Relaxed structures: Ga3AlAs4

Films of Ga3AlAs4 with (11-20) faces were cut to different thicknesses. Each has the bulk's composition, and bare surfaces. The in-plane lattice was held at the bulk's, and all atoms relaxed.

The (11-20) surface of Ga3AlAs4 (P3m1), 4.0 Å film, relaxed in PBEsol (GPAW):
16
Lattice="13.2038 0 0 0 6.948 0 0 0 15.0057" pbc="T T F"
As 0.96 3.53 6.269
As 7.553 3.567 6.269
As 4.246 5.717 6.261
As 10.859 5.697 6.261
Ga 9.783 3.739 7.212
Al 3.178 3.772 7.221
Ga 6.474 5.532 7.202
Ga 13.09 5.502 7.194
Al 3.178 0.298 7.785
Ga 9.783 0.265 7.793
Ga 13.09 2.028 7.811
Ga 6.474 2.058 7.803
As 0.96 0.056 8.737
As 7.553 0.093 8.736
As 4.246 2.243 8.745
As 10.859 2.223 8.745

The (11-20) surface of Ga3AlAs4 (P3m1), 6.0 Å film, relaxed in PBEsol (GPAW):
24
Lattice="13.2038 0 0 0 6.948 0 0 0 17.0114" pbc="T T F"
As 0.857 3.317 6.273
As 7.459 3.324 6.28
As 4.153 5.938 6.282
As 10.76 5.945 6.278
Al 3.139 3.838 6.913
Ga 9.753 3.827 6.899
Ga 6.44 5.436 6.899
Ga 13.052 5.431 6.893
As 0.948 0.019 8.506
As 7.534 0.032 8.506
As 4.226 2.29 8.506
As 10.849 2.289 8.506
Ga 0.168 2.429 8.506
Ga 6.75 2.443 8.506
Al 3.466 6.828 8.506
Ga 10.057 6.831 8.506
Al 3.139 3.838 10.098
Ga 9.753 3.827 10.112
Ga 6.44 5.436 10.112
Ga 13.052 5.431 10.118
As 0.857 3.317 10.738
As 7.459 3.324 10.732
As 4.153 5.938 10.73
As 10.76 5.945 10.734

The (11-20) surface of Ga3AlAs4 (P3m1), 8.0 Å film, relaxed in PBEsol (GPAW):
32
Lattice="13.2038 0 0 0 6.948 0 0 0 19.0171" pbc="T T F"
As 0.849 3.357 6.275
As 7.449 3.368 6.28
As 4.14 5.893 6.267
As 10.754 5.899 6.276
Ga 9.712 3.842 7.005
Al 3.091 3.863 7.037
Ga 6.397 5.423 7
Ga 13.013 5.416 7.001
Ga 0.106 2.369 8.413
Ga 6.698 2.379 8.413
Al 3.418 6.888 8.395
Ga 10.002 6.889 8.409
As 0.925 0.018 8.526
As 7.507 0.026 8.526
As 4.203 2.294 8.537
As 10.816 2.291 8.533
As 0.925 3.492 10.491
As 7.507 3.5 10.491
As 4.203 5.768 10.48
As 10.816 5.765 10.484
Al 3.418 3.414 10.622
Ga 10.002 3.415 10.608
Ga 0.106 5.843 10.604
Ga 6.698 5.853 10.604
Al 3.091 0.389 11.98
Ga 9.712 0.368 12.012
Ga 6.397 1.949 12.017
Ga 13.013 1.942 12.016
As 10.754 2.425 12.741
As 0.849 6.831 12.742
As 7.449 6.842 12.737
As 4.14 2.419 12.75

The (11-20) surface of Ga3AlAs4 (P3m1), 10.0 Å film, relaxed in PBEsol (GPAW):
40
Lattice="13.2038 0 0 0 6.948 0 0 0 21.0228" pbc="T T F"
As 0.825 3.346 6.291
As 7.428 3.355 6.295
As 4.12 5.908 6.292
As 10.731 5.913 6.294
Ga 9.692 3.848 6.989
Al 3.072 3.866 7.016
Ga 6.379 5.417 6.987
Ga 12.992 5.412 6.988
Ga 0.087 2.374 8.44
Ga 6.685 2.381 8.439
Al 3.399 6.887 8.432
Ga 9.985 6.886 8.44
As 0.912 0.029 8.492
As 7.496 0.033 8.495
As 4.196 2.284 8.488
As 10.804 2.282 8.495
Al 3.392 3.448 10.511
As 0.905 3.466 10.511
As 7.493 3.471 10.511
Ga 9.98 3.458 10.511
Ga 0.08 5.804 10.511
As 4.182 5.793 10.511
Ga 6.669 5.806 10.511
As 10.797 5.796 10.511
As 0.912 0.029 12.531
As 7.496 0.033 12.528
As 4.196 2.284 12.535
As 10.804 2.282 12.527
Ga 0.087 2.374 12.583
Ga 6.685 2.381 12.584
Al 3.399 6.887 12.591
Ga 9.985 6.886 12.583
Ga 9.692 3.848 14.034
Al 3.072 3.866 14.007
Ga 6.379 5.417 14.035
Ga 12.992 5.412 14.035
As 0.825 3.346 14.732
As 7.428 3.355 14.728
As 4.12 5.908 14.731
As 10.731 5.913 14.728
